Relaxed structures: Zr3Au

In Zr3Au, every Zr atom was replaced by Ti or Mo. Each began in the structure of Zr3Au, and the atoms and the lattice relaxed within its symmetry.

Zr3Au (Pm-3n), relaxed in vdW-DF2 (VASP):
{"group": "Pm-3n", "cell": {"a": 5.65}, "sites": [["Au", "2a", 0, 0, 0], ["Zr", "6c", 0, 0.5, 0.25]]}

Zr3Au (Pm-3n), relaxed in LAK (VASP):
{"group": "Pm-3n", "cell": {"a": 5.593}, "sites": [["Au", "2a", 0, 0, 0], ["Zr", "6c", 0, 0.5, 0.25]]}

Mo3Au (Pm-3n), relaxed in vdW-DF2 (VASP):
{"group": "Pm-3n", "cell": {"a": 5.174}, "sites": [["Au", "2a", 0, 0, 0], ["Mo", "6c", 0, 0.5, 0.25]]}

Mo3Au (Pm-3n), relaxed in LAK (VASP):
{"group": "Pm-3n", "cell": {"a": 5.091}, "sites": [["Au", "2a", 0, 0, 0], ["Mo", "6c", 0, 0.5, 0.25]]}
